Computed properties of TiTe5 (Cmcm)

The starting structure is a calculated one, made by putting other elements into a structure from the Materials Project or the Crystallography Open Database and relaxing it with the learned potential PET-OMat.

Method
Our DFT code relaxed the cell in rVV10, with our DFT code's soft PAW datasets, plane waves to 420 eV, Gaussian smearing of 0.1 eV. That geometry also served for the hybrid HSE06 (our DFT code). A copy was also relaxed with r2SCAN+rVV10 (VASP).

Computing times, on virtual CPUs of a shared AMD EPYC server
Method | k-points | One run
rVV10 (our DFT code) | 7×7×2 | 69 s on 1 CPU
r2SCAN-L (VASP) | 7×7×2 | not given
r2SCAN+rVV10 (VASP) | 7×7×2 | not given
HISS (our DFT code) | 4×4×1 | 71 s on 2 CPUs
HSE06 (our DFT code) | 7×7×2 | 83 s on 8 CPUs
PBEsol+DMFT (w2dynamics) | 10×10×2 | not given
One run is the wall time to compute the 12-atom cell from scratch, at fixed geometry with those k-points, plus any analysis of its bands, orbitals and charges, which differs between methods. DMFT's k-points and times are for primitive cells, which can have fewer atoms, and one run covers its bands and all the iterations of its loop.

HSE06 tends to make a metal's bands too wide and its moments too large, so a GGA is often nearer to measurement. The density of states is a broadened average over interpolated bands, and can be 20% or more from the value at the Fermi level itself. The geometry comes from the rVV10 functional, which tends to make lattice constants too large, by up to about 3%.

Structure
data_TiTe5
_symmetry_space_group_name_H-M 'Cmcm'
_symmetry_Int_Tables_number 63
_cell_length_a 3.956
_cell_length_b 14.397
_cell_length_c 13.869
_cell_angle_alpha 90
_cell_angle_beta 90
_cell_angle_gamma 90
loop_
_atom_site_label
_atom_site_fract_x
_atom_site_fract_y
_atom_site_fract_z
Ti1 0 0.1869 0.75
Te1 0 0.1632 0.25
Te2 0 0.7077 0.0678
Te3 0 0.4251 0.1501

Properties
Property | rVV10 | HSE06 | r2SCAN+rVV10
Formation energy (eV/atom) | −0.289 | n/a | −0.409
Volume per atom (Å³) | 32.91 | n/a | 32.10
Density of states within 0.4 eV of E_F (states/eV per atom) | 0.29 | 0.15 | 0.23
Highest phonon at Γ (cm⁻¹) | 251 | n/a | n/a

It has no band gap in rVV10, and the states at the Fermi level are mainly Te p and Ti d. It has none in HSE06 either. Dynamical mean-field theory (PBEsol+DMFT in w2dynamics; U = 3.7 eV and J = 0.57 eV on Ti d; a static U of 2 eV on Te p) describes the paramagnet at 600 K. Such results depend on U and J, and some true Mott insulators stay metals. The paramagnet is a Fermi liquid. It has a mass enhancement of 1.1 and no large unscreened d moment.

Stability
At 0 K, rVV10 finds almost no stiffness against one strain.